Relaxed structures: PdPtS2

In PdPtS2, one Pd atom in 6 (site 2 of 3) was replaced by In or Bi. All runs used one cell of 24 atoms, in which the atoms and the lattice relaxed.

PdPtS2 (Pmm2), relaxed in PBE (VASP):
{"group": "Pmm2", "cell": {"a": 3.532, "b": 6.134, "c": 10.605}, "sites": [["Pd", "1b", 0, 0.5, 0.6686], ["Pd", "1c", 0.5, 0, 0.1663], ["Pd", "1c", 0.5, 0, 0.5001], ["Pt", "1b", 0, 0.5, 0.3317], ["Pt", "1b", 0, 0.5, 0.9998], ["Pt", "1c", 0.5, 0, 0.8337], ["S", "2h", 0.5, 0.2485, 0.6676], ["S", "2h", 0.5, 0.2515, 0.9992], ["S", "2h", 0.5, 0.2523, 0.3331]]}

In substituting for Pd (site 2 of 3) in PdPtS2 (Pmm2), 1 in 6, relaxed in PBE (VASP):
24
Lattice="7.0676 0 -0.028 3.5338 -6.2062 -0.014 -3.491 0 -10.7869" pbc="T T T"
Pd 3.582 -0.002 -9.084
Pd -0.003 -0.002 -9.032
S 7.128 -4.605 -7.402
Pt 1.796 -3.074 -7.388
Pt 5.33 -3.136 -7.402
S 3.594 -1.604 -7.388
S 3.533 -4.647 -7.293
S -0.001 -1.563 -7.279
Pd -0.105 -0.002 -5.398
In 4.201 -0.002 -5.386
S 3.466 -4.675 -3.545
S -0.068 -1.534 -3.531
S 7.06 -4.621 -3.447
Pd 1.727 -3.075 -3.401
Pd 5.261 -3.134 -3.415
S 3.526 -1.588 -3.433
Pt -0.058 -0.002 -1.789
Pt 3.529 -0.002 -1.765
S 3.505 -4.643 -0.052
Pt 8.806 -3.105 -0.053
S 7.039 -1.567 -0.066
S 7.039 -4.643 -0.029
Pt 5.272 -3.105 -0.039
S 3.505 -1.566 -0.015

Bi substituting for Pd (site 2 of 3) in PdPtS2 (Pmm2), 1 in 6, relaxed in PBE (VASP):
24
Lattice="7.1203 0 -0.0026 3.5602 -6.2112 -0.0013 -3.5561 0 -10.8593" pbc="T T T"
S 3.57 -4.634 -10.841
S 0.01 -1.567 -10.839
Pd 3.565 -6.206 -9.07
Pd 7.142 -6.206 -9.121
S 7.162 -4.577 -7.44
Pt 1.813 -3.09 -7.428
Pt 5.373 -3.112 -7.43
S 3.602 -1.625 -7.438
S 3.57 -4.641 -7.317
S 0.01 -1.561 -7.316
Pd 3.574 -6.206 -5.408
Bi 6.342 -6.206 -5.392
S 3.571 -4.666 -3.518
S 0.011 -1.535 -3.517
S 7.169 -4.593 -3.377
Pd 1.82 -3.088 -3.365
Pd 5.38 -3.114 -3.366
S 3.609 -1.608 -3.376
Pt 3.564 -6.206 -1.779
Pt 7.139 -6.206 -1.728
S 3.566 -4.635 -0.03
Pt 1.786 -3.101 -0.008
Pt 5.346 -3.101 -0.01
S 7.126 -1.567 -0.032
